Relaxed structures: C34H24S2

In C34H24S2, every S atom was replaced by O, Se or Te. Each began in the structure of C34H24S2, and the atoms and the lattice relaxed within its symmetry.

C34H24Te2 (C2/c), relaxed in r2SCAN+D4 (our DFT code):
{"group": "C2/c", "cell": {"a": 29.335, "b": 5.402, "c": 17.791, "beta": 118.72}, "sites": [["C", "8f", 0.0078, 0.4018, 0.5307], ["C", "8f", 0.0268, 0.0428, 0.9188], ["C", "8f", 0.0299, 0.223, 0.9741], ["C", "8f", 0.0615, 0.3771, 0.5942], ["C", "8f", 0.0628, 0.3364, 0.3854], ["C", "8f", 0.0705, 0.1158, 0.4316], ["C", "8f", 0.0848, 0.2287, 0.6642], ["C", "8f", 0.104, 0.4797, 0.393], ["C", "8f", 0.1222, 0.0484, 0.4878], ["C", "8f", 0.1404, 0.2374, 0.7268], ["C", "8f", 0.1548, 0.4086, 0.4484], ["C", "8f", 0.163, 0.0535, 0.7901], ["C", "8f", 0.1635, 0.1928, 0.4961], ["C", "8f", 0.1727, 0.4334, 0.7297], ["C", "8f", 0.2147, 0.0629, 0.8523], ["C", "8f", 0.2246, 0.442, 0.7917], ["C", "8f", 0.246, 0.2566, 0.8533], ["H", "8f", 0.0236, 0.4015, 0.3432], ["H", "8f", 0.0667, 0.2259, 0.0327], ["H", "8f", 0.0885, 0.49, 0.5841], ["H", "8f", 0.0962, 0.352, 0.8557], ["H", "8f", 0.1302, 0.1234, 0.0232], ["H", "8f", 0.1402, 0.1038, 0.2908], ["H", "8f", 0.157, 0.4156, 0.1843], ["H", "8f", 0.187, 0.4808, 0.9535], ["H", "8f", 0.2028, 0.1332, 0.5391], ["H", "8f", 0.2134, 0.2388, 0.0988], ["H", "8f", 0.2304, 0.0834, 0.3995], ["H", "8f", 0.2484, 0.4046, 0.2919], ["Te", "8f", 0.0418, 0.0188, 0.1954]]}

C34H24Te2 (C2/c), relaxed in HSE06+D3(BJ) (our DFT code):
{"group": "C2/c", "cell": {"a": 29.244, "b": 5.361, "c": 17.719, "beta": 118.63}, "sites": [["C", "8f", 0.0077, 0.4018, 0.0303], ["C", "8f", 0.0268, 0.0416, 0.4186], ["C", "8f", 0.03, 0.2211, 0.4743], ["C", "8f", 0.0616, 0.3767, 0.0942], ["C", "8f", 0.0627, 0.3389, 0.8843], ["C", "8f", 0.0706, 0.1185, 0.9312], ["C", "8f", 0.0845, 0.228, 0.164], ["C", "8f", 0.1038, 0.4831, 0.8916], ["C", "8f", 0.1222, 0.0523, 0.9877], ["C", "8f", 0.1402, 0.2367, 0.2269], ["C", "8f", 0.1546, 0.4133, 0.9473], ["C", "8f", 0.1625, 0.0531, 0.2904], ["C", "8f", 0.1634, 0.1979, 0.9959], ["C", "8f", 0.1726, 0.4326, 0.2293], ["C", "8f", 0.2142, 0.063, 0.3529], ["C", "8f", 0.2245, 0.4415, 0.2914], ["C", "8f", 0.2456, 0.2566, 0.3536], ["H", "8f", 0.0234, 0.4033, 0.8418], ["H", "8f", 0.0669, 0.2236, 0.533], ["H", "8f", 0.0887, 0.4905, 0.084], ["H", "8f", 0.0958, 0.3487, 0.3536], ["H", "8f", 0.1302, 0.1194, 0.5238], ["H", "8f", 0.1396, 0.1046, 0.7914], ["H", "8f", 0.1571, 0.4166, 0.6833], ["H", "8f", 0.1868, 0.4749, 0.4522], ["H", "8f", 0.2028, 0.1395, 0.0394], ["H", "8f", 0.2138, 0.2383, 0.5981], ["H", "8f", 0.2296, 0.0831, 0.9007], ["H", "8f", 0.2484, 0.4051, 0.7912], ["Te", "8f", 0.0416, 0.02, 0.6953]]}

C34H24Te2 (C2/c), relaxed in LDA (CP2K):
{"group": "C2/c", "cell": {"a": 28.153, "b": 5.339, "c": 17.118, "beta": 117.32}, "sites": [["C", "8f", 0.0081, 0.4003, 0.0315], ["C", "8f", 0.0266, 0.0273, 0.418], ["C", "8f", 0.0302, 0.2192, 0.4722], ["C", "8f", 0.0625, 0.3816, 0.0969], ["C", "8f", 0.0632, 0.3577, 0.8833], ["C", "8f", 0.0711, 0.1323, 0.9294], ["C", "8f", 0.0872, 0.2252, 0.1664], ["C", "8f", 0.1054, 0.4974, 0.3893], ["C", "8f", 0.1242, 0.062, 0.9837], ["C", "8f", 0.1433, 0.2405, 0.2305], ["C", "8f", 0.1576, 0.428, 0.9427], ["C", "8f", 0.1664, 0.0588, 0.2964], ["C", "8f", 0.1665, 0.2075, 0.9905], ["C", "8f", 0.1763, 0.4397, 0.2323], ["C", "8f", 0.219, 0.0732, 0.36], ["C", "8f", 0.2292, 0.4539, 0.2956], ["C", "8f", 0.2491, 0.2296, 0.64], ["H", "8f", 0.0225, 0.4257, 0.8424], ["H", "8f", 0.0694, 0.2301, 0.5298], ["H", "8f", 0.0901, 0.4883, 0.5895], ["H", "8f", 0.0973, 0.3234, 0.3517], ["H", "8f", 0.1321, 0.1161, 0.5188], ["H", "8f", 0.1431, 0.1029, 0.7987], ["H", "8f", 0.1603, 0.4102, 0.6837], ["H", "8f", 0.1908, 0.4588, 0.446], ["H", "8f", 0.2072, 0.1435, 0.0329], ["H", "8f", 0.2074, 0.2217, 0.5901], ["H", "8f", 0.2351, 0.0734, 0.9098], ["H", "8f", 0.2464, 0.1113, 0.2056], ["Te", "8f", 0.0446, 0.0505, 0.6947]]}
